Trigonal Mo2AlC from first principles

The starting structure is a calculated one from the Alexandria database (agm005117855).

The geometry is from r2SCAN (our DFT code, 500 eV cutoff) under symmetry constraints. Single-point runs followed with the hybrid HSE06 (our DFT code). Values from PBEsol (our DFT code) and the machine-learned potential MACE-MPA-0 follow a separate relaxation.

Computing times, on virtual CPUs of a shared AMD EPYC server
Method | k-points | One run
r2SCAN (our DFT code) | 14×14×14 | 71 s on 1 CPU
r2SCAN (VASP) | 14×14×14 | not given
PBEsol (our DFT code) | 14×14×14 | 50 s on 1 CPU
OFR2 (VASP) | 14×14×14 | not given
r2SCAN+SOC (our DFT code) | 14×14×14 | 87 s on 2 CPUs
HSE06 (our DFT code) | 13×13×13 | 59 s on 8 CPUs
HISS (our DFT code) | 13×13×13 | 70 s on 8 CPUs
MACE-MPA-0 | n/a | under 1 s on 1 CPU
One run is the wall time to compute the 4-atom cell from scratch, at fixed geometry with those k-points, plus any analysis of its bands, orbitals and charges, which differs between methods.

The formation energy's elemental references include diamond-cubic C. The Fermi velocity is from interpolated bands, which at times puts it 10 to 20% too low. HSE06 tends to make a metal's bands too wide and its moments too large, so a GGA is often nearer to measurement. The density of states is a broadened average over interpolated bands, and can be 20% or more from the value at the Fermi level itself.

The crystal is trigonal (R3m). Its primitive cell in extended XYZ format, in Å:
4
Lattice="-1.5 2.5981 0 1.5 2.5981 0 0 1.7321 -6.7738" pbc="T T T"
C 0 3.464 -5.564
Al 0 3.464 -2.157
Mo 0 5.196 -0.005
Mo 0 5.196 -4.356

Property | r2SCAN | HSE06 | PBEsol | MACE-MPA-0
Formation energy (eV/atom) | −0.192 | n/a | −0.212 | −0.186
Volume per atom (Å³) | 13.20 | n/a | 13.02 | 13.30
Bulk modulus (GPa) | n/a | n/a | 206 | 188
Density of states at E_F (states/eV per atom) | 0.51 | 0.37 | 0.53 | n/a
Shear modulus (GPa) | n/a | n/a | 126 | 96
Debye temperature from elasticity (K) | n/a | n/a | 581 | 510
Highest phonon at Γ (cm⁻¹) | n/a | n/a | 672 | 396
Mean Fermi velocity (10⁵ m/s) | 4.5 | 6.0 | 4.4 | n/a

It has no band gap in r2SCAN, and the states at the Fermi level are mainly Mo d. It has none in HSE06 or HISS either.

At 0 K, PBEsol finds no imaginary vibration at the zone centre.